Tetragonal AgNiCu2 from first principles

AgNiCu2 was modelled from CoNiCu2 (P4mm; itself made from Co by substitution) by replacing Co by Ag.

How was it computed?
The geometry is from PBEsol (VASP, 500 eV cutoff) under symmetry constraints. Values from the machine-learned potential SevenNet-l3i5 follow a separate relaxation.

Computing times, on virtual CPUs of a shared server
Method | k-points | One run
PBEsol (VASP) | 14×14×5 | not given
MS2 (GPAW) | 14×14×5 | 2.3 min on 6 CPUs
SevenNet-l3i5 | n/a | under 1 s on 1 CPU
One run is the wall time to compute the 4-atom cell from scratch, at fixed geometry with those k-points, plus any analysis of its bands, orbitals and charges, which differs between methods.

The properties listed below are for a state with no moment on Ni. The plasma energy is the unscreened one, from the bands' slopes on the Fermi surface, which was sampled on a fine grid of its own, and not on the k-mesh. It is not the plasmon's energy, which is shifted by transitions between bands. Among metals that have been measured, Drude fits to optical data mostly come within 10% of such values for simple and noble metals. They are up to about 40% lower for transition metals and their compounds, and lower still for strongly correlated ones. The mean over directions is a root mean square. The product ρλ of resistivity and mean free path follows from the Fermi surface alone, which was sampled on a fine grid of its own, and not on the k-mesh. It assumes one mean free path λ for all electrons, and gives neither ρ nor λ by itself. The smaller it is, the less resistivity a thin film's or wire's surfaces add. As a guide to real films it is rough: among metals that have been measured, fits to resistivity against thickness match it for some, and are larger for most, at times tenfold. The mean over directions is a harmonic one.

What does the calculation predict?
Property | PBEsol | SevenNet-l3i5
Formation energy (eV/atom) | 0.107 | 0.130
Volume per atom (Å³) | 12.42 | 13.32
Drude plasma energy (mean over directions), in eV | 5.90 | n/a
Resistivity times mean free path, ρλ (mean over directions), in 10⁻¹⁶ Ω m² | 8.66 | n/a

It has no band gap in PBEsol.

What is known of its stability?
At 0 K, PBEsol finds no imaginary vibration at the zone centre. In PBEsol it is unstable against its elements.

Where are the atoms?
The crystal is tetragonal (P4mm). Its primitive cell in extended XYZ format, in Å:
4
Lattice="2.6861 0 0 0 2.6861 0 0 0 6.8834" pbc="T T T"
Ag 0 0 6.857
Ni 1.343 1.343 4.992
Cu 0 0 3.473
Cu 1.343 1.343 1.886